Relaxed structures: Zr4WSi5

Hydrostatic pressure was applied to Zr4WSi5. The atoms and the lattice relaxed at each pressure.

Zr4WSi5 (R-3m), at 2 GPa, relaxed in r2SCAN:
{"group": "R-3m", "cell": {"a": 3.753, "c": 45.545}, "sites": [["Si", "3a", 0, 0, 0], ["Si", "6c", 0, 0, 0.1941], ["Si", "6c", 0, 0, 0.403], ["W", "3b", 0, 0, 0.5], ["Zr", "6c", 0, 0, 0.1045], ["Zr", "6c", 0, 0, 0.2985]]}

Zr4WSi5 (R-3m), at 2 GPa, relaxed in PBEsol:
{"group": "R-3m", "cell": {"a": 3.728, "c": 44.865}, "sites": [["Si", "3a", 0, 0, 0], ["Si", "6c", 0, 0, 0.1944], ["Si", "6c", 0, 0, 0.4028], ["W", "3b", 0, 0, 0.5], ["Zr", "6c", 0, 0, 0.1044], ["Zr", "6c", 0, 0, 0.2986]]}

Zr4WSi5 (R-3m), at 4 GPa, relaxed in r2SCAN:
{"group": "R-3m", "cell": {"a": 3.735, "c": 45.32}, "sites": [["Si", "3a", 0, 0, 0], ["Si", "6c", 0, 0, 0.1942], ["Si", "6c", 0, 0, 0.4029], ["W", "3b", 0, 0, 0.5], ["Zr", "6c", 0, 0, 0.1045], ["Zr", "6c", 0, 0, 0.2986]]}

Zr4WSi5 (R-3m), at 4 GPa, relaxed in PBEsol:
{"group": "R-3m", "cell": {"a": 3.712, "c": 44.615}, "sites": [["Si", "3a", 0, 0, 0], ["Si", "6c", 0, 0, 0.1945], ["Si", "6c", 0, 0, 0.4027], ["W", "3b", 0, 0, 0.5], ["Zr", "6c", 0, 0, 0.1043], ["Zr", "6c", 0, 0, 0.2987]]}

Zr4WSi5 (R-3m), at 6 GPa, relaxed in r2SCAN:
{"group": "R-3m", "cell": {"a": 3.719, "c": 45.104}, "sites": [["Si", "3a", 0, 0, 0], ["Si", "6c", 0, 0, 0.1943], ["Si", "6c", 0, 0, 0.4029], ["W", "3b", 0, 0, 0.5], ["Zr", "6c", 0, 0, 0.1044], ["Zr", "6c", 0, 0, 0.2986]]}

Zr4WSi5 (R-3m), at 6 GPa, relaxed in PBEsol:
{"group": "R-3m", "cell": {"a": 3.698, "c": 44.368}, "sites": [["Si", "3a", 0, 0, 0], ["Si", "6c", 0, 0, 0.1946], ["Si", "6c", 0, 0, 0.4027], ["W", "3b", 0, 0, 0.5], ["Zr", "6c", 0, 0, 0.1042], ["Zr", "6c", 0, 0, 0.2987]]}
